Relaxed structures: RbK2I3

One point defect at a time was put into RbK2I3: Rb-on-K antisite; Rb vacancy; I vacancy (next to 3 K and 3 Rb). The perfect cell has 24 atoms. Its lattice was held, and the atoms relaxed.

RbK2I3 (P-3m1), relaxed in r2SCAN (our DFT code):
{"group": "P-3m1", "cell": {"a": 5.084, "c": 12.481}, "sites": [["I", "1b", 0, 0, 0.5], ["I", "2d", "1/3", "2/3", 0.823], ["K", "2d", "1/3", "2/3", 0.3384], ["Rb", "1a", 0, 0, 0]]}

RbK2I3 (P-3m1), relaxed in LDA (our DFT code):
{"group": "P-3m1", "cell": {"a": 4.884, "c": 11.991}, "sites": [["I", "1b", 0, 0, 0.5], ["I", "2d", "1/3", "2/3", 0.1777], ["K", "2d", "1/3", "2/3", 0.6613], ["Rb", "1a", 0, 0, 0]]}

RbK2I3 (P-3m1), relaxed in r2SCAN+D3(BJ)-ATM (our DFT code):
{"group": "P-3m1", "cell": {"a": 5.039, "c": 12.377}, "sites": [["I", "1b", 0, 0, 0.5], ["I", "2d", "1/3", "2/3", 0.1773], ["K", "2d", "1/3", "2/3", 0.6614], ["Rb", "1a", 0, 0, 0]]}

A neutral Rb-on-K antisite in RbK2I3 (P-3m1), 24-atom cell, relaxed in r2SCAN (our DFT code):
{"group": "P3m1", "cell": {"a": 10.167, "c": 12.481}, "sites": [["I", "1a", 0, 0, 0.823], ["I", "1b", "1/3", "2/3", 0.5], ["I", "1c", "2/3", "1/3", 0.1772], ["I", "3d", 0.1698, 0.3397, 0.1736], ["I", "3d", 0.3393, 0.1697, 0.5034], ["I", "3d", 0.5001, 0.0002, 0.8229], ["K", "1c", "2/3", "1/3", 0.6651], ["K", "3d", 0.1669, 0.3337, 0.6621], ["K", "3d", 0.5, 0, 0.3384], ["Rb", "1a", 0, 0, 0.3383], ["Rb", "1b", "1/3", "2/3", 0.996], ["Rb", "3d", 0.3338, 0.1669, 0.9996]]}

A neutral Rb-on-K antisite in RbK2I3 (P-3m1), 24-atom cell, relaxed in PBEsol (VASP):
{"group": "P3m1", "cell": {"a": 10.049, "c": 12.324}, "sites": [["I", "1a", 0, 0, 0.8232], ["I", "1b", "1/3", "2/3", 0.4999], ["I", "1c", "2/3", "1/3", 0.1768], ["I", "3d", 0.1698, 0.3395, 0.1734], ["I", "3d", 0.3391, 0.1696, 0.5034], ["I", "3d", 0.5001, 0.0002, 0.8232], ["K", "1c", "2/3", "1/3", 0.6652], ["K", "3d", 0.1669, 0.3338, 0.6622], ["K", "3d", 0.5, 0.0001, 0.3383], ["Rb", "1a", 0, 0, 0.3382], ["Rb", "1b", "1/3", "2/3", 0.9961], ["Rb", "3d", 0.3337, 0.1669, 0.9996]]}

A neutral Rb-on-K antisite in RbK2I3 (P-3m1), 24-atom cell, relaxed in LDA (our DFT code):
{"group": "P3m1", "cell": {"a": 9.769, "c": 11.991}, "sites": [["I", "1a", 0, 0, 0.8224], ["I", "1b", "1/3", "2/3", 0.5001], ["I", "1c", "2/3", "1/3", 0.1779], ["I", "3d", 0.1702, 0.3404, 0.174], ["I", "3d", 0.3398, 0.1699, 0.5037], ["I", "3d", 0.5001, 0.0003, 0.8222], ["K", "1c", "2/3", "1/3", 0.6654], ["K", "3d", 0.1668, 0.3336, 0.6617], ["K", "3d", 0.5, 0, 0.3388], ["Rb", "1a", 0, 0, 0.3385], ["Rb", "1b", "1/3", "2/3", 0.9953], ["Rb", "3d", 0.3338, 0.1669, 0.9998]]}

A neutral Rb-on-K antisite in RbK2I3 (P-3m1), 24-atom cell, relaxed in r2SCAN+D3(BJ)-ATM (our DFT code):
{"group": "P3m1", "cell": {"a": 10.077, "c": 12.377}, "sites": [["I", "1a", 0, 0, 0.8227], ["I", "1b", "1/3", "2/3", 0.5], ["I", "1c", "2/3", "1/3", 0.1776], ["I", "3d", 0.17, 0.3399, 0.1738], ["I", "3d", 0.3395, 0.1697, 0.5035], ["I", "3d", 0.5001, 0.0002, 0.8226], ["K", "1c", "2/3", "1/3", 0.6652], ["K", "3d", 0.1668, 0.3337, 0.6619], ["K", "3d", 0.5, 0, 0.3387], ["Rb", "1a", 0, 0, 0.3384], ["Rb", "1b", "1/3", "2/3", 0.9957], ["Rb", "3d", 0.3338, 0.1669, 0.9997]]}

A neutral Rb vacancy in RbK2I3 (P-3m1), 24-atom cell, spin-polarized, relaxed in r2SCAN (our DFT code):
{"group": "P-3m1", "cell": {"a": 10.167, "c": 12.481}, "sites": [["I", "1b", 0, 0, 0.5], ["I", "2d", "1/3", "2/3", 0.179], ["I", "3f", 0, 0.5, 0.5], ["I", "6i", 0.1699, 0.3398, 0.8206], ["K", "2d", "1/3", "2/3", 0.6571], ["K", "6i", 0.1654, 0.3309, 0.3357], ["Rb", "3e", 0, 0.5, 0]]}

A neutral Rb vacancy in RbK2I3 (P-3m1), 24-atom cell, spin-polarized, relaxed in PBEsol (VASP):
{"group": "P-3m1", "cell": {"a": 10.049, "c": 12.324}, "sites": [["I", "1b", 0, 0, 0.5], ["I", "2d", "1/3", "2/3", 0.179], ["I", "3f", 0, 0.5, 0.5], ["I", "6i", 0.1704, 0.3409, 0.8214], ["K", "2d", "1/3", "2/3", 0.6583], ["K", "6i", 0.165, 0.33, 0.3349], ["Rb", "3e", 0, 0.5, 0]]}

A neutral Rb vacancy in RbK2I3 (P-3m1), 24-atom cell, spin-polarized, relaxed in LDA (our DFT code):
{"group": "P-3m1", "cell": {"a": 9.769, "c": 11.991}, "sites": [["I", "1b", 0, 0, 0.5], ["I", "2d", "1/3", "2/3", 0.1795], ["I", "3f", 0, 0.5, 0.5], ["I", "6i", 0.1691, 0.3383, 0.8201], ["K", "2d", "1/3", "2/3", 0.659], ["K", "6i", 0.1652, 0.3305, 0.3357], ["Rb", "3e", 0, 0.5, 0]]}

A neutral Rb vacancy in RbK2I3 (P-3m1), 24-atom cell, spin-polarized, relaxed in r2SCAN+D3(BJ)-ATM (our DFT code):
{"group": "P-3m1", "cell": {"a": 10.077, "c": 12.377}, "sites": [["I", "1b", 0, 0, 0.5], ["I", "2d", "1/3", "2/3", 0.1789], ["I", "3f", 0, 0.5, 0.5], ["I", "6i", 0.1691, 0.3381, 0.8202], ["K", "2d", "1/3", "2/3", 0.6579], ["K", "6i", 0.1655, 0.3309, 0.336], ["Rb", "3e", 0, 0.5, 0]]}

A neutral I vacancy (next to 3 K and 3 Rb) in RbK2I3 (P-3m1), 24-atom cell, spin-polarized, relaxed in r2SCAN (our DFT code):
{"group": "P3m1", "cell": {"a": 10.167, "c": 12.481}, "sites": [["I", "1b", "1/3", "2/3", 0.5013], ["I", "1c", "2/3", "1/3", 0.1743], ["I", "3d", 0.0002, 0.5001, 0.8228], ["I", "3d", 0.1668, 0.3337, 0.1778], ["I", "3d", 0.3331, 0.1665, 0.5005], ["K", "1a", 0, 0, 0.3383], ["K", "1c", "2/3", "1/3", 0.6619], ["K", "3d", 0.1658, 0.3316, 0.6628], ["K", "3d", 0.5003, 0.0006, 0.3382], ["Rb", "1b", "1/3", "2/3", 0.0005], ["Rb", "3d", 0.3284, 0.1642, 0.9979]]}

A neutral I vacancy (next to 3 K and 3 Rb) in RbK2I3 (P-3m1), 24-atom cell, spin-polarized, relaxed in PBEsol (VASP):
{"group": "P3m1", "cell": {"a": 10.049, "c": 12.324}, "sites": [["I", "1b", "1/3", "2/3", 0.5005], ["I", "1c", "2/3", "1/3", 0.1754], ["I", "3d", 0.0001, 0.5, 0.8228], ["I", "3d", 0.1667, 0.3333, 0.1774], ["I", "3d", 0.3329, 0.1665, 0.5006], ["K", "1a", 0, 0, 0.3382], ["K", "1c", "2/3", "1/3", 0.6617], ["K", "3d", 0.1666, 0.3331, 0.662], ["K", "3d", 0.5002, 0.0004, 0.3381], ["Rb", "1b", "1/3", "2/3", 0.0004], ["Rb", "3d", 0.3308, 0.1654, 0.9992]]}

A neutral I vacancy (next to 3 K and 3 Rb) in RbK2I3 (P-3m1), 24-atom cell, spin-polarized, relaxed in LDA (our DFT code):
{"group": "P3m1", "cell": {"a": 9.769, "c": 11.991}, "sites": [["I", "1b", "1/3", "2/3", 0.501], ["I", "1c", "2/3", "1/3", 0.1745], ["I", "3d", 0.0003, 0.5002, 0.8225], ["I", "3d", 0.1668, 0.3336, 0.1781], ["I", "3d", 0.333, 0.1665, 0.5006], ["K", "1a", 0, 0, 0.3385], ["K", "1c", "2/3", "1/3", 0.6617], ["K", "3d", 0.1661, 0.3322, 0.6622], ["K", "3d", 0.5004, 0.0007, 0.3384], ["Rb", "1b", "1/3", "2/3", 0.0006], ["Rb", "3d", 0.3291, 0.1645, 0.9984]]}

A neutral I vacancy (next to 3 K and 3 Rb) in RbK2I3 (P-3m1), 24-atom cell, spin-polarized, relaxed in r2SCAN+D3(BJ)-ATM (our DFT code):
{"group": "P3m1", "cell": {"a": 10.077, "c": 12.377}, "sites": [["I", "1b", "1/3", "2/3", 0.502], ["I", "1c", "2/3", "1/3", 0.1733], ["I", "3d", 0.0002, 0.5001, 0.8227], ["I", "3d", 0.1668, 0.3336, 0.1781], ["I", "3d", 0.3332, 0.1666, 0.5005], ["K", "1a", 0, 0, 0.3386], ["K", "1c", "2/3", "1/3", 0.6617], ["K", "3d", 0.1649, 0.3299, 0.6635], ["K", "3d", 0.5003, 0.0007, 0.3383], ["Rb", "1b", "1/3", "2/3", 0.0008], ["Rb", "3d", 0.3267, 0.1633, 0.9971]]}
